Magnetic moments of CsK2Ni3F9 (R-3m)

The starting structure is that of CsNiF3 (R-3m), with the Cs on one of its sites replaced by K.

VASP relaxed the atoms and the lattice in PBE+U, with PBE PAW potentials (F, K_sv, Ni_pv, Cs_sv), a 520 eV cutoff, Gaussian smearing of 0.05 eV, U = 6.2 eV on Ni d and 4×4×4 k-points along the computed cell's own vectors. r2SCAN was run once at that geometry, with no U, from the same starting spins. The spins are collinear and spin–orbit coupling is left out, so no moment has an orbital part. An atom's moment is the part within a sphere round it, so the atoms' moments needn't add up to the cell's. In a test, such moments on V to Ni lay typically 0.2 to 0.4 μB from measured ordered moments. In a test, a search of spin orders like the one below ended with antiparallel spins for three in four known antiferromagnets, and with parallel ones for seven in eight ferromagnets.

Computing times, on virtual CPUs of a shared server
Method | k-points | Work | Runs | Total CPU time
PBE+U (VASP) | 4×4×4 | 1 cell of 15 atoms, relaxed | 6 | 91 min
r2SCAN (VASP) | 4×4×4 | 1 cell of 15 atoms, fixed geometry | 1 | 71 min
A total includes any relaxation, mostly from another method's geometry, and further runs for band edges, spin states, other properties or references, whose cells and meshes can differ.

The PBE+U formation energy is against the pure elements, each relaxed by the same method but with no U on Ni. It includes the fitted corrections of Wang et al. (2021) that the Materials Project uses: −0.462 eV for each F and −2.541 eV for each Ni. In a test on known compounds, such values lay typically 0.05 eV per atom from measured enthalpies, and over 0.18 in one case of ten. It doesn't show whether the crystal is stable against other compounds.

The crystal is trigonal (R-3m). Its 15-atom cell in POSCAR format:
CsK2Ni3F9
1.0
2.998 5.1926 0
-2.998 5.1926 0
0 -3.4618 7.4567
F K Ni Cs
9 2 3 1
Direct
0 0.5 0
0.5 0 0
0.5 0.5 0
0.2932 0.2932 0.327
0.7406 0.2932 0.327
0.2932 0.7406 0.327
0.7068 0.2594 0.673
0.7068 0.7068 0.673
0.2594 0.7068 0.673
0.7868 0.7868 0.3603
0.2132 0.2132 0.6397
0.5 0.5 0.5
0.6192 0.6192 0.8576
0.3808 0.3808 0.1424
0 0 0

Spin moments in μB, in the same order of atoms:
PBE+U: 0.00 0.00 0.00 0.00 0.00 0.00 0.05 0.05 0.05 0.00 0.00 1.82 1.83 −1.83 0.00
r2SCAN: 0.00 0.00 0.00 0.00 0.00 0.00 0.08 0.08 0.08 0.00 0.00 1.74 1.74 −1.74 0.00

Net spin moment of the 15-atom cell: PBE+U gives 2.00 μB, r2SCAN gives 2.00 μB
Formation energy: PBE+U gives −2.626 eV/atom
Volume: PBE+U gives 15.48 Å³ per atom

In PBE+U the state given has antiparallel spins that don't cancel, and a gap at the computed k-points. Its spins started with sizes of 3 μB on Ni. The crystal was first relaxed from a start with parallel spins, and two other patterns of signs were then tried at that geometry. The lower lay 13 meV per atom of Ni below the first state, so it was relaxed in its turn and is the one given. The first had parallel spins, with a net moment of 6.00 μB for this cell. An order that wasn't tried may lie lower. The relaxation kept the symmetry of the atoms and their starting spins. Any distortions of under 0.02 Å were then averaged out.